Relaxed structures from a DFT study of interstitial Li in ZnO (P63mc)

They can include metastable forms and reference structures, such as a clean host or a free molecule. Learned potentials proposed many of the starting structures, and made any amorphous part.

A periodic cell (LiO36Zn36, charge +1), relaxed in r2SCAN:
73
Lattice="9.7064 0 0 4.8532 8.406 0 0 0 10.4233" pbc="T T T"
Zn 8.086 4.665 0.004
Zn 11.341 4.665 0.003
Zn 9.712 7.487 0.001
Li 4.852 8.397 1.244
O 9.711 1.782 1.937
O 6.401 7.512 1.936
O 13.012 7.508 1.936
O 3.257 1.878 1.961
O 6.455 1.876 1.962
O 4.855 4.646 1.962
O 8.089 4.668 1.974
O 11.323 4.667 1.973
O 9.706 7.467 1.972
Zn 4.854 0.93 2.609
Zn 3.236 3.733 2.611
Zn 6.471 3.731 2.611
Zn 9.705 3.696 2.574
Zn 11.351 6.55 2.576
Zn 8.058 6.551 2.575
Zn 1.71 0.983 2.698
Zn 7.997 0.978 2.699
Zn 4.852 6.429 2.7
O 9.713 3.721 4.547
O 8.08 6.549 4.548
O 11.347 6.549 4.548
O 1.631 0.941 4.632
O 4.863 0.946 4.577
O 8.093 0.939 4.631
O 3.252 3.736 4.58
O 6.47 3.734 4.58
O 4.86 6.537 4.631
Zn 3.263 1.882 5.244
Zn 6.464 1.881 5.245
Zn 9.716 1.881 5.247
Zn 4.863 4.656 5.248
Zn 8.099 4.674 5.165
Zn 11.33 4.674 5.164
Zn 6.487 7.472 5.247
Zn 9.714 7.473 5.163
Zn 12.942 7.471 5.249
O 8.082 4.663 7.143
O 11.334 4.662 7.142
O 9.707 7.479 7.141
O 3.237 1.866 7.212
O 6.476 1.864 7.213
O 9.709 1.869 7.22
O 4.855 4.673 7.216
O 6.476 7.468 7.219
O 12.938 7.466 7.222
Zn 1.623 0.933 7.827
Zn 4.855 0.92 7.813
Zn 8.089 0.932 7.829
Zn 3.228 3.739 7.814
Zn 6.481 3.737 7.815
Zn 9.707 3.763 7.763
Zn 4.855 6.536 7.833
Zn 8.115 6.519 7.762
Zn 11.296 6.518 7.761
O 9.712 3.8 9.749
O 8.15 6.505 9.748
O 11.273 6.505 9.747
O 1.602 0.922 9.828
O 4.863 0.935 9.791
O 8.125 0.918 9.831
O 3.243 3.742 9.792
O 6.478 3.739 9.793
O 4.859 6.578 9.835
Zn 9.717 1.986 10.313
Zn 6.585 7.418 10.315
Zn 12.839 7.414 10.31
Zn 3.248 1.873 10.408
Zn 6.483 1.87 10.409
Zn 4.862 4.678 10.409

A periodic cell (LiO70Zn70, charge +1), relaxed in r2SCAN:
141
Lattice="9.7064 5.604 -5.2116 3.2355 11.208 5.2116 11.3242 -2.802 5.2116" pbc="T T T"
Li 9.704 5.6 -3.99
O 8.168 4.716 -3.285
O 11.244 4.718 -3.285
O 9.708 7.378 -3.285
Zn 6.511 3.76 -2.638
Zn 9.706 3.625 -2.528
Zn 7.992 6.593 -2.529
Zn 11.422 6.595 -2.53
O 6.484 3.744 -0.663
O 12.927 3.754 -0.659
O 9.715 9.318 -0.66
O 1.586 0.915 -0.597
O 9.706 3.734 -0.596
O 16.177 3.738 -0.634
O 8.087 6.539 -0.596
O 11.338 6.546 -0.596
O 14.562 6.542 -0.638
O 12.947 9.339 -0.639
O 11.326 12.14 -0.635
Zn 9.694 1.849 0.016
Zn 3.235 1.867 -0.019
Zn 6.468 1.877 -0.018
Zn 12.931 1.887 -0.02
Zn 4.859 4.663 -0.018
Zn 8.079 4.664 0.025
Zn 11.329 4.673 0.024
Zn 14.553 4.675 -0.013
Zn 17.795 4.667 -0.007
Zn 6.449 7.47 0.015
Zn 9.712 7.475 0.023
Zn 12.97 7.488 0.027
Zn 16.179 7.471 0
Zn 8.1 10.255 -0.02
Zn 11.325 10.266 -0.013
Zn 14.56 10.275 0
Zn 12.94 13.077 -0.007
O 4.828 -0.928 1.97
O 3.266 1.886 1.96
O 6.479 1.873 1.96
O 9.698 1.873 1.982
O 12.961 1.884 1.959
O 16.202 1.872 1.965
O 1.61 4.645 1.97
O 4.861 4.676 1.96
O 8.085 4.668 1.987
O 11.322 4.674 1.991
O 14.551 4.681 1.964
O 17.762 4.685 1.972
O 19.419 7.442 1.976
O 6.471 7.463 1.981
O 9.709 7.469 1.991
O 12.946 7.475 1.995
O 16.171 7.476 1.977
O 8.112 10.284 1.958
O 11.329 10.262 1.963
O 14.56 10.266 1.977
O 17.79 10.271 1.98
O 12.938 13.04 1.971
O 9.722 13.096 1.965
O 16.155 13.097 1.976
Zn 4.877 0.938 2.6
Zn 8.085 0.935 2.606
Zn 14.574 0.94 2.589
Zn 11.336 0.967 2.565
Zn 6.467 3.734 2.606
Zn 9.704 3.74 2.609
Zn 12.945 3.746 2.607
Zn 16.147 3.737 2.602
Zn 3.251 3.755 2.599
Zn 4.852 6.535 2.606
Zn 8.091 6.534 2.609
Zn 11.331 6.542 2.621
Zn 14.562 6.54 2.62
Zn 21.032 6.489 2.578
Zn 17.779 6.555 2.611
Zn 6.506 9.334 2.564
Zn 9.716 9.338 2.607
Zn 12.944 9.341 2.619
Zn 16.174 9.338 2.614
Zn 19.405 9.322 2.596
Zn 11.31 12.115 2.602
Zn 14.566 12.119 2.611
Zn 17.776 12.144 2.596
Zn 8.101 12.152 2.589
Zn 16.137 14.97 2.578
O 6.552 9.3 4.55
O 20.95 12.095 4.544
O 9.74 -1.887 4.624
O 8.092 0.929 4.584
O 14.559 0.93 4.568
O 11.33 1.023 4.55
O 6.466 3.733 4.58
O 9.702 3.748 4.583
O 16.172 3.732 4.578
O 12.956 3.757 4.582
O 4.851 6.544 4.584
O 8.098 6.527 4.582
O 11.335 6.544 4.597
O 14.567 6.545 4.6
O 17.792 6.529 4.589
O 9.732 9.342 4.581
O 12.952 9.343 4.6
O 16.175 9.338 4.595
O 19.397 9.319 4.574
O 3.236 9.38 4.625
O 8.085 12.144 4.568
O 11.318 12.139 4.577
O 14.55 12.144 4.588
O 17.769 12.138 4.574
Zn 11.328 -0.798 5.103
Zn 4.974 10.209 5.103
Zn 22.527 13.006 5.1
Zn 9.686 1.896 5.213
Zn 12.972 1.903 5.207
Zn 8.08 4.665 5.213
Zn 11.326 4.67 5.199
Zn 14.568 4.682 5.226
Zn 6.485 7.439 5.213
Zn 9.708 7.473 5.199
Zn 12.95 7.476 5.23
Zn 16.184 7.476 5.227
Zn 21.013 10.231 5.2
Zn 8.135 10.283 5.207
Zn 11.339 10.276 5.225
Zn 14.567 10.277 5.227
Zn 17.794 10.273 5.21
Zn 19.368 13.082 5.2
O 11.317 4.647 7.178
O 14.553 4.67 7.207
O 9.682 7.478 7.178
O 12.933 7.467 7.22
O 16.184 7.467 7.216
O 11.32 10.27 7.206
O 14.558 10.283 7.216
O 17.793 10.274 7.193
Zn 12.932 3.718 7.809
Zn 11.288 6.517 7.765
Zn 14.558 6.535 7.829
Zn 9.687 9.341 7.809
Zn 12.937 9.341 7.828
Zn 16.18 9.342 7.82

A periodic cell (LiO36Zn36, charge +1), relaxed in HSE06:
73
Lattice="9.7064 0 0 4.8532 8.406 0 0 0 10.4233" pbc="T T T"
Li 4.852 8.398 1.244
O 9.71 1.779 1.933
O 6.4 7.514 1.934
O 13.015 7.512 1.933
O 3.251 1.874 1.969
O 6.462 1.873 1.969
O 4.856 4.654 1.969
O 8.091 4.668 1.971
O 11.326 4.667 1.971
O 9.708 7.47 1.971
Zn 4.855 0.933 2.607
Zn 3.239 3.733 2.607
Zn 6.471 3.732 2.608
Zn 9.707 3.701 2.576
Zn 8.063 6.55 2.576
Zn 11.35 6.549 2.577
Zn 1.704 0.981 2.693
Zn 8.005 0.978 2.695
Zn 4.853 6.437 2.695
O 9.713 3.719 4.55
O 8.079 6.549 4.549
O 1.631 0.939 4.625
O 4.86 0.944 4.578
O 8.09 0.938 4.627
O 3.25 3.734 4.578
O 6.47 3.734 4.579
O 4.859 6.534 4.626
O 11.345 6.549 4.55
Zn 3.26 1.88 5.243
Zn 6.462 1.88 5.244
Zn 9.714 1.877 5.242
Zn 4.861 4.655 5.245
Zn 8.097 4.673 5.167
Zn 11.33 4.672 5.167
Zn 6.484 7.472 5.243
Zn 9.713 7.473 5.168
Zn 12.943 7.47 5.245
O 8.087 4.665 7.146
O 11.331 4.664 7.146
O 9.708 7.476 7.147
O 3.238 1.867 7.212
O 6.476 1.866 7.213
O 9.709 1.868 7.218
O 4.856 4.672 7.214
O 6.475 7.47 7.218
O 12.943 7.47 7.22
Zn 1.624 0.934 7.824
Zn 4.856 0.922 7.815
Zn 8.089 0.934 7.827
Zn 3.229 3.74 7.814
Zn 6.481 3.739 7.815
Zn 9.708 3.759 7.766
Zn 4.856 6.535 7.829
Zn 8.113 6.522 7.765
Zn 11.303 6.522 7.764
O 1.6 0.921 9.827
O 4.86 0.932 9.795
O 8.123 0.919 9.832
O 3.24 3.74 9.794
O 6.479 3.739 9.795
O 9.712 3.79 9.753
O 8.141 6.511 9.752
O 11.281 6.51 9.752
O 4.86 6.575 9.833
Zn 9.717 1.977 10.315
Zn 6.575 7.422 10.316
Zn 12.849 7.418 10.312
Zn 3.244 1.872 10.413
Zn 6.479 1.87 10.413
Zn 4.86 4.674 10.413
Zn 8.087 4.666 10.422
Zn 11.339 4.665 10.422
Zn 9.712 7.483 10.422

A periodic cell (LiO36Zn36, net moment 1 μB), relaxed in HSE06:
73
Lattice="9.7064 0 0 4.8532 8.406 0 0 0 10.4233" pbc="T T T"
Zn 8.085 4.666 -0.001
Zn 11.338 4.664 0
Zn 9.711 7.483 0
Li 4.853 8.398 1.243
O 9.71 1.777 1.932
O 6.399 7.516 1.933
O 13.018 7.514 1.933
O 3.254 1.875 1.969
O 6.461 1.875 1.969
O 4.857 4.653 1.969
O 8.093 4.669 1.972
O 11.326 4.668 1.972
O 9.709 7.47 1.972
Zn 4.856 0.933 2.608
Zn 3.239 3.735 2.608
Zn 6.473 3.734 2.609
Zn 9.708 3.699 2.574
Zn 8.062 6.551 2.575
Zn 11.352 6.55 2.576
Zn 1.705 0.982 2.694
Zn 8.005 0.979 2.697
Zn 4.854 6.437 2.696
O 9.711 3.718 4.548
O 8.078 6.548 4.548
O 11.345 6.548 4.549
O 1.63 0.938 4.628
O 4.859 0.943 4.579
O 8.088 0.937 4.63
O 3.249 3.733 4.579
O 6.468 3.733 4.58
O 4.858 6.532 4.629
Zn 3.259 1.88 5.243
Zn 6.461 1.879 5.245
Zn 9.713 1.876 5.242
Zn 4.86 4.654 5.246
Zn 8.097 4.673 5.165
Zn 11.328 4.672 5.165
Zn 6.483 7.471 5.243
Zn 9.712 7.472 5.166
Zn 12.942 7.469 5.245
O 8.087 4.665 7.144
O 11.333 4.665 7.144
O 9.709 7.478 7.144
O 3.24 1.868 7.213
O 6.477 1.867 7.214
O 9.71 1.869 7.218
O 4.858 4.672 7.215
O 6.476 7.471 7.218
O 12.944 7.47 7.221
Zn 1.625 0.935 7.826
Zn 4.857 0.923 7.815
Zn 8.091 0.934 7.829
Zn 3.23 3.741 7.815
Zn 6.482 3.74 7.816
Zn 9.709 3.76 7.764
Zn 4.857 6.536 7.831
Zn 8.114 6.523 7.764
Zn 11.303 6.522 7.763
O 9.711 3.793 9.749
O 8.144 6.509 9.749
O 11.276 6.508 9.749
O 1.598 0.919 9.827
O 4.859 0.932 9.794
O 8.123 0.917 9.832
O 3.239 3.739 9.793
O 6.477 3.738 9.794
O 4.859 6.576 9.834
Zn 9.716 1.98 10.316
Zn 6.578 7.419 10.316
Zn 12.846 7.416 10.314
Zn 3.242 1.871 10.414
Zn 6.479 1.869 10.414
Zn 4.859 4.675 10.413

A periodic cell (LiO36Zn36, charge +1), relaxed in DD-RSH-CAM:
73
Lattice="9.7064 0 0 4.8532 8.406 0 0 0 10.4233" pbc="T T T"
Li 4.853 8.398 1.248
O 9.71 1.776 1.931
O 6.397 7.516 1.932
O 13.019 7.514 1.932
O 3.249 1.872 1.974
O 6.465 1.872 1.974
O 4.857 4.658 1.973
O 8.09 4.667 1.97
O 11.328 4.667 1.97
O 9.709 7.473 1.971
Zn 4.856 0.937 2.606
Zn 3.242 3.732 2.605
Zn 6.47 3.732 2.606
Zn 9.709 3.704 2.577
Zn 8.066 6.549 2.577
Zn 11.348 6.548 2.578
Zn 1.7 0.979 2.689
Zn 8.01 0.977 2.692
Zn 4.854 6.442 2.691
O 1.631 0.939 4.622
O 4.859 0.943 4.578
O 8.087 0.938 4.625
O 3.249 3.733 4.578
O 6.469 3.733 4.579
O 9.712 3.717 4.551
O 4.859 6.532 4.623
O 8.078 6.549 4.551
O 11.345 6.549 4.552
Zn 3.258 1.879 5.242
Zn 6.462 1.879 5.243
Zn 9.713 1.873 5.241
Zn 4.86 4.654 5.244
Zn 8.095 4.672 5.168
Zn 11.33 4.671 5.169
Zn 6.481 7.472 5.242
Zn 9.712 7.473 5.17
Zn 12.944 7.47 5.244
O 8.089 4.667 7.148
O 11.33 4.666 7.148
O 9.709 7.474 7.15
O 3.24 1.868 7.212
O 6.476 1.867 7.213
O 9.71 1.87 7.218
O 4.857 4.671 7.214
O 6.477 7.47 7.219
O 12.942 7.47 7.22
Zn 1.625 0.935 7.82
Zn 4.857 0.923 7.815
Zn 8.09 0.935 7.823
Zn 3.23 3.741 7.814
Zn 6.482 3.74 7.815
Zn 9.709 3.759 7.77
Zn 4.857 6.535 7.824
Zn 8.113 6.523 7.769
Zn 11.305 6.523 7.769
O 1.602 0.921 9.824
O 4.859 0.929 9.797
O 8.12 0.92 9.828
O 3.237 3.74 9.796
O 6.481 3.74 9.797
O 9.711 3.781 9.758
O 8.133 6.516 9.757
O 11.288 6.515 9.757
O 4.859 6.571 9.83
Zn 9.716 1.967 10.313
Zn 6.566 7.426 10.314
Zn 12.858 7.422 10.311
Zn 3.245 1.872 10.416
Zn 6.476 1.871 10.416
Zn 4.859 4.671 10.415
Zn 8.09 4.668 10.417
Zn 11.335 4.667 10.418
Zn 9.711 7.478 10.418

A periodic cell (LiO36Zn36, net moment 1 μB), relaxed in DD-RSH-CAM:
73
Lattice="9.7064 0 0 4.8532 8.406 0 0 0 10.4233" pbc="T T T"
Li 4.853 8.399 1.247
O 9.711 1.774 1.93
O 6.396 7.518 1.931
O 13.022 7.517 1.932
O 3.252 1.874 1.974
O 6.464 1.874 1.974
O 4.858 4.656 1.973
O 8.092 4.668 1.97
O 11.328 4.668 1.971
O 9.71 7.473 1.972
Zn 4.857 0.936 2.606
Zn 3.242 3.734 2.606
Zn 6.472 3.733 2.607
Zn 9.709 3.702 2.575
Zn 11.351 6.55 2.576
Zn 8.065 6.551 2.575
Zn 1.702 0.98 2.69
Zn 8.009 0.978 2.693
Zn 4.855 6.442 2.693
O 1.631 0.939 4.625
O 4.858 0.943 4.579
O 8.086 0.937 4.628
O 3.248 3.732 4.579
O 6.468 3.732 4.58
O 9.711 3.716 4.551
O 4.858 6.53 4.627
O 8.076 6.548 4.551
O 11.345 6.548 4.551
Zn 3.257 1.879 5.242
Zn 6.461 1.878 5.244
Zn 9.713 1.873 5.241
Zn 4.859 4.653 5.245
Zn 8.095 4.671 5.166
Zn 11.329 4.671 5.166
Zn 6.48 7.471 5.241
Zn 9.711 7.472 5.168
Zn 12.943 7.469 5.244
O 8.089 4.667 7.146
O 11.331 4.667 7.146
O 9.71 7.476 7.147
O 3.241 1.869 7.213
O 6.476 1.868 7.214
O 9.711 1.871 7.218
O 4.858 4.671 7.215
O 6.478 7.471 7.218
O 12.944 7.471 7.221
Zn 1.625 0.936 7.821
Zn 4.858 0.923 7.815
Zn 8.091 0.935 7.824
Zn 3.231 3.741 7.815
Zn 6.483 3.741 7.816
Zn 9.71 3.76 7.768
Zn 4.858 6.535 7.826
Zn 8.114 6.524 7.768
Zn 11.305 6.523 7.767
O 1.6 0.92 9.824
O 4.858 0.929 9.796
O 8.121 0.919 9.829
O 3.237 3.739 9.795
O 6.479 3.738 9.796
O 9.71 3.785 9.754
O 8.136 6.513 9.753
O 11.284 6.512 9.753
O 4.858 6.572 9.831
Zn 9.715 1.97 10.314
Zn 6.568 7.423 10.315
Zn 12.854 7.42 10.313
Zn 3.243 1.871 10.416
Zn 6.476 1.869 10.416
Zn 4.859 4.672 10.416
Zn 8.089 4.668 10.419
Zn 11.334 4.666 10.419
Zn 9.711 7.478 10.419
